Relaxed structures: MoCoSi

Films of MoCoSi were cut with (001) or (100) faces. Each has the bulk's composition, and bare surfaces. Indices refer to the conventional cell of the ordered crystal (Pnma). The in-plane lattice was held at the bulk's, and all atoms relaxed.

The (001) surface of MoCoSi (Pnma), 10.4 Å film, relaxed in PBE (Quantum ESPRESSO):
18
Lattice="6.0393 0 0 0 3.6255 0 0 0 22.3069" pbc="T T F"
Si 1.229 2.719 6.638
Mo 3.111 0.906 6.751
Co 5.117 2.719 7.323
Co 0.914 0.906 8.119
Si 4.725 0.906 8.592
Mo 2.792 2.719 8.763
Mo 5.908 2.719 9.948
Si 1.665 0.906 10.304
Co 3.897 0.906 10.73
Co 2.142 2.719 11.576
Si 4.374 2.719 12.003
Mo 0.131 0.906 12.359
Mo 3.247 0.906 13.544
Si 1.314 2.719 13.715
Co 5.126 2.719 14.188
Co 0.923 0.906 14.984
Mo 2.928 2.719 15.556
Si 4.81 0.906 15.669
